Relaxed structures: Hf2TiMoSi4

Hydrostatic pressure was applied to Hf2TiMoSi4. The atoms and the lattice relaxed at each pressure.

Hf2TiMoSi4 (Pmmm), at 3 GPa, relaxed in PBE (Quantum ESPRESSO):
{"group": "Pmmm", "cell": {"a": 3.684, "b": 4.537, "c": 7.515}, "sites": [["Hf", "1d", 0.5, 0, 0.5], ["Hf", "1g", 0, 0.5, 0.5], ["Mo", "1e", 0, 0.5, 0], ["Si", "2q", 0, 0, 0.2343], ["Si", "2t", 0.5, 0.5, 0.2388], ["Ti", "1b", 0.5, 0, 0]]}

Hf2TiMoSi4 (Pmmm), at 6 GPa, relaxed in PBE (Quantum ESPRESSO):
{"group": "Pmmm", "cell": {"a": 3.666, "b": 4.487, "c": 7.485}, "sites": [["Hf", "1d", 0.5, 0, 0.5], ["Hf", "1g", 0, 0.5, 0.5], ["Mo", "1e", 0, 0.5, 0], ["Si", "2q", 0, 0, 0.2343], ["Si", "2t", 0.5, 0.5, 0.2388], ["Ti", "1b", 0.5, 0, 0]]}

Hf2TiMoSi4 (Pmmm), at 9 GPa, relaxed in PBE (Quantum ESPRESSO):
{"group": "Pmmm", "cell": {"a": 3.649, "b": 4.444, "c": 7.457}, "sites": [["Hf", "1d", 0.5, 0, 0.5], ["Hf", "1g", 0, 0.5, 0.5], ["Mo", "1e", 0, 0.5, 0], ["Si", "2q", 0, 0, 0.2343], ["Si", "2t", 0.5, 0.5, 0.2388], ["Ti", "1b", 0.5, 0, 0]]}
